Relaxed structures: Ge5Si

In Ge5Si, one Ge atom in 20 (site 5 of 5) was replaced by Al or Ga. All runs used one cell of 24 atoms, in which the atoms and the lattice relaxed.

Ge5Si (P-1), relaxed in r2SCAN (VASP):
{"group": "P-1", "cell": {"a": 3.98, "b": 6.899, "c": 10.518, "alpha": 70.86, "beta": 79.1, "gamma": 89.99}, "sites": [["Ge", "2i", 0.0209, 0.8541, 0.9581], ["Ge", "2i", 0.1473, 0.9767, 0.706], ["Ge", "2i", 0.3103, 0.8108, 0.3789], ["Ge", "2i", 0.3524, 0.5156, 0.2952], ["Ge", "2i", 0.4784, 0.6448, 0.043], ["Si", "2i", 0.1874, 0.6878, 0.6252]]}

Ge5Si (P-1), relaxed in PBEsol (GPAW):
{"group": "P-1", "cell": {"a": 3.99, "b": 6.915, "c": 10.533, "alpha": 70.88, "beta": 79.09, "gamma": 89.99}, "sites": [["Ge", "2i", 0.021, 0.8539, 0.9582], ["Ge", "2i", 0.1472, 0.9768, 0.706], ["Ge", "2i", 0.3105, 0.8109, 0.3787], ["Ge", "2i", 0.3521, 0.5154, 0.2953], ["Ge", "2i", 0.4785, 0.6447, 0.0431], ["Si", "2i", 0.1876, 0.6879, 0.6252]]}

Ge5Si (P-1), relaxed in LDA (VASP):
{"group": "P-1", "cell": {"a": 3.969, "b": 6.877, "c": 10.477, "alpha": 70.88, "beta": 79.09, "gamma": 89.99}, "sites": [["Ge", "2i", 0.021, 0.8539, 0.9582], ["Ge", "2i", 0.1472, 0.9768, 0.706], ["Ge", "2i", 0.3105, 0.8109, 0.3788], ["Ge", "2i", 0.3521, 0.5153, 0.2954], ["Ge", "2i", 0.4785, 0.6447, 0.0431], ["Si", "2i", 0.1876, 0.6878, 0.6252]]}

Ge5Si (P-1), relaxed in BEEF-vdW (VASP):
{"group": "P-1", "cell": {"a": 4.048, "b": 7.017, "c": 10.695, "alpha": 70.91, "beta": 79.1, "gamma": 89.99}, "sites": [["Ge", "2i", 0.0211, 0.8539, 0.9581], ["Ge", "2i", 0.1465, 0.9764, 0.7054], ["Ge", "2i", 0.3109, 0.8104, 0.38], ["Ge", "2i", 0.3519, 0.5144, 0.2959], ["Ge", "2i", 0.4785, 0.6446, 0.0433], ["Si", "2i", 0.1875, 0.6879, 0.6253]]}

Al substituting for Ge (site 5 of 5) in Ge5Si (P-1), 1 in 20, relaxed in r2SCAN (VASP):
24
Lattice="-2.3116 -3.9885 6.5233 2.3016 -3.9507 -6.5037 10.3868 1.9978 -0.0033" pbc="T T T"
Ge 2.308 -3.975 -5.27
Si 8.096 -1.952 -4.457
Ge 4.601 -3.929 -4.442
Ge 8.081 -1.974 -2.055
Ge 1.177 -5.955 -2.03
Si 4.597 -3.984 -2.048
Ge 1.176 -1.984 -2.026
Ge 3.48 -5.94 -1.214
Ge 6.868 -3.951 -1.228
Ge 3.502 -1.975 -1.227
Ge 10.381 -1.97 -1.203
Ge 6.874 0.011 -1.237
Al 3.511 -5.962 1.243
Ge 6.896 -3.967 1.247
Ge 6.879 0.005 1.234
Ge 0.032 -3.966 1.252
Ge 3.479 -1.984 1.253
Ge 9.217 -3.949 2.039
Si 5.755 -1.979 2.04
Ge 9.185 -0.002 2.023
Ge 2.315 -3.976 2.081
Si 2.295 -3.963 4.475
Ge 5.75 -1.992 4.452
Ge 8.064 -1.984 5.296

Al substituting for Ge (site 5 of 5) in Ge5Si (P-1), 1 in 20, relaxed in PBEsol (GPAW):
24
Lattice="-2.3187 -3.9991 6.5416 2.3074 -3.9554 -6.5188 10.4098 2.0033 -0.0063" pbc="T T T"
Ge 2.311 -3.982 -5.282
Ge 4.612 -3.931 -4.455
Si 8.117 -1.95 -4.466
Si 4.607 -3.991 -2.054
Ge 8.099 -1.976 -2.059
Ge 1.177 -5.966 -2.037
Ge 1.179 -1.989 -2.03
Ge 3.485 -5.95 -1.217
Ge 6.882 -3.956 -1.229
Ge 3.511 -1.978 -1.227
Ge 10.403 -1.972 -1.204
Ge 6.888 0.013 -1.242
Al 3.525 -5.975 1.245
Ge 6.912 -3.973 1.25
Ge 6.891 0.006 1.232
Ge 0.034 -3.975 1.258
Ge 3.485 -1.987 1.257
Ge 9.237 -3.955 2.045
Si 5.766 -1.982 2.046
Ge 9.201 -0.002 2.023
Ge 2.322 -3.987 2.085
Si 2.297 -3.974 4.486
Ge 5.762 -1.997 4.465
Ge 8.08 -1.988 5.309

Al substituting for Ge (site 5 of 5) in Ge5Si (P-1), 1 in 20, relaxed in BEEF-vdW (VASP):
24
Lattice="-2.3489 -4.0547 6.63 2.3416 -4.0187 -6.6105 10.5585 2.0278 -0.0038" pbc="T T T"
Ge 2.354 -4.042 -5.353
Ge 4.693 -3.987 -4.51
Si 8.221 -1.99 -4.535
Ge 1.207 -6.055 -2.063
Si 4.673 -4.054 -2.084
Ge 1.202 -2.02 -2.055
Ge 8.209 -2.009 -2.101
Ge 6.973 -4.02 -1.253
Ge 6.977 0.01 -1.264
Ge 3.551 -6.042 -1.228
Ge 3.574 -2.009 -1.247
Ge 10.551 -2.009 -1.224
Al 3.582 -6.062 1.264
Ge 0.035 -4.033 1.276
Ge 6.999 -4.039 1.27
Ge 3.544 -2.019 1.282
Ge 6.983 0.004 1.256
Ge 2.363 -4.057 2.116
Ge 9.366 -4.021 2.072
Si 5.85 -2.016 2.074
Ge 9.334 -0.004 2.052
Si 2.331 -4.028 4.543
Ge 5.844 -2.026 4.519
Ge 8.2 -2.019 5.381

Al substituting for Ge (site 5 of 5) in Ge5Si (P-1), 1 in 20, relaxed in LDA (CP2K):
24
Lattice="-2.2794 -3.9382 6.4349 2.2682 -3.9025 -6.4171 10.2465 1.9747 -0.0003" pbc="T T T"
Ge 2.271 -3.928 -5.2
Ge 4.534 -3.881 -4.388
Si 7.99 -1.926 -4.394
Ge 1.152 -5.88 -2.008
Si 4.533 -3.933 -2.02
Ge 1.155 -1.96 -1.998
Ge 7.973 -1.948 -2.02
Ge 3.422 -5.865 -1.201
Ge 6.779 -3.9 -1.209
Ge 3.448 -1.95 -1.207
Ge 10.24 -1.944 -1.181
Ge 6.784 0.012 -1.219
Al 3.463 -5.889 1.225
Ge 0.031 -3.917 1.236
Ge 6.811 -3.915 1.23
Ge 3.428 -1.959 1.237
Ge 6.792 0.006 1.216
Ge 2.283 -3.926 2.046
Ge 9.097 -3.898 2.015
Si 5.679 -1.953 2.014
Ge 9.061 -0.002 1.995
Si 2.263 -3.913 4.415
Ge 5.675 -1.965 4.399
Ge 7.956 -1.957 5.228

Ga substituting for Ge (site 5 of 5) in Ge5Si (P-1), 1 in 20, relaxed in r2SCAN (VASP):
24
Lattice="-2.3062 -3.9853 6.5144 2.2979 -3.9467 -6.4937 10.3714 1.9937 -0.0016" pbc="T T T"
Ge 2.312 -3.965 -5.261
Si 8.058 -1.954 -4.46
Ge 4.61 -3.913 -4.438
Ge 8.062 -1.974 -2.058
Ge 1.176 -5.948 -2.022
Si 4.593 -3.978 -2.039
Ge 1.173 -1.982 -2.021
Ge 3.477 -5.936 -1.198
Ge 6.859 -3.949 -1.222
Ge 3.496 -1.974 -1.221
Ge 10.362 -1.97 -1.204
Ge 6.864 0.01 -1.234
Ga 3.517 -5.957 1.241
Ge 0.029 -3.965 1.247
Ge 6.881 -3.969 1.248
Ge 6.87 0.006 1.234
Ge 3.477 -1.984 1.253
Ge 9.202 -3.951 2.041
Si 5.749 -1.979 2.039
Ge 9.179 0.001 2.024
Ge 2.318 -3.988 2.07
Ge 5.744 -1.992 4.449
Si 2.294 -3.964 4.47
Ge 8.055 -1.983 5.292

Ga substituting for Ge (site 5 of 5) in Ge5Si (P-1), 1 in 20, relaxed in PBEsol (GPAW):
24
Lattice="-2.3133 -3.9952 6.5312 2.3037 -3.9534 -6.5091 10.3971 1.9997 -0.0033" pbc="T T T"
Ge 2.314 -3.975 -5.274
Ge 4.617 -3.921 -4.451
Si 8.087 -1.954 -4.467
Ge 8.085 -1.976 -2.059
Ge 1.178 -5.96 -2.029
Si 4.603 -3.986 -2.047
Ge 1.176 -1.986 -2.026
Ge 3.483 -5.947 -1.201
Ge 6.875 -3.955 -1.226
Ge 3.505 -1.977 -1.224
Ge 10.389 -1.972 -1.204
Ge 6.88 0.011 -1.238
Ga 3.524 -5.971 1.245
Ge 6.9 -3.975 1.25
Ge 6.885 0.006 1.233
Ge 0.032 -3.973 1.254
Ge 3.483 -1.988 1.256
Ge 9.225 -3.957 2.044
Si 5.761 -1.982 2.044
Ge 9.196 0 2.026
Ge 2.324 -3.995 2.076
Si 2.297 -3.972 4.481
Ge 5.757 -1.995 4.46
Ge 8.073 -1.986 5.304

Ga substituting for Ge (site 5 of 5) in Ge5Si (P-1), 1 in 20, relaxed in LDA (VASP):
24
Lattice="-2.2951 -3.9704 6.4839 2.286 -3.9368 -6.4666 10.3286 1.9886 0.0023" pbc="T T T"
Ge 2.301 -3.956 -5.239
Ge 4.593 -3.898 -4.425
Si 8.014 -1.949 -4.443
Ge 1.175 -5.929 -2.013
Si 4.572 -3.965 -2.033
Ge 1.169 -1.976 -2.013
Ge 8.03 -1.966 -2.048
Ge 3.464 -5.917 -1.178
Ge 6.829 -3.934 -1.218
Ge 3.484 -1.966 -1.216
Ge 10.319 -1.964 -1.195
Ge 6.834 0.009 -1.228
Ga 3.499 -5.939 1.242
Ge 0.033 -3.953 1.243
Ge 6.85 -3.956 1.242
Ge 3.459 -1.979 1.249
Ge 6.84 0.009 1.23
Ge 9.162 -3.938 2.03
Si 5.724 -1.971 2.028
Ge 9.14 0 2.017
Ge 2.317 -3.986 2.056
Si 2.283 -3.946 4.449
Ge 5.721 -1.982 4.43
Ge 8.022 -1.973 5.269

Ga substituting for Ge (site 5 of 5) in Ge5Si (P-1), 1 in 20, relaxed in BEEF-vdW (VASP):
24
Lattice="-2.348 -4.0539 6.6273 2.3413 -4.0185 -6.608 10.5569 2.0266 -0.0033" pbc="T T T"
Ge 2.355 -4.038 -5.352
Ge 4.696 -3.984 -4.509
Si 8.208 -1.992 -4.538
Ge 1.205 -6.054 -2.06
Si 4.675 -4.051 -2.078
Ge 1.198 -2.019 -2.055
Ge 8.204 -2.01 -2.103
Ge 6.973 -4.021 -1.252
Ge 6.977 0.008 -1.264
Ge 3.55 -6.043 -1.22
Ge 3.57 -2.01 -1.248
Ge 10.549 -2.01 -1.228
Ga 3.592 -6.061 1.269
Ge 0.031 -4.034 1.27
Ge 6.997 -4.04 1.27
Ge 3.548 -2.019 1.279
Ge 6.983 0.004 1.255
Ge 2.362 -4.059 2.112
Ge 9.364 -4.023 2.072
Si 5.852 -2.016 2.073
Ge 9.337 -0.002 2.054
Si 2.333 -4.031 4.545
Ge 5.843 -2.026 4.517
Ge 8.2 -2.02 5.38
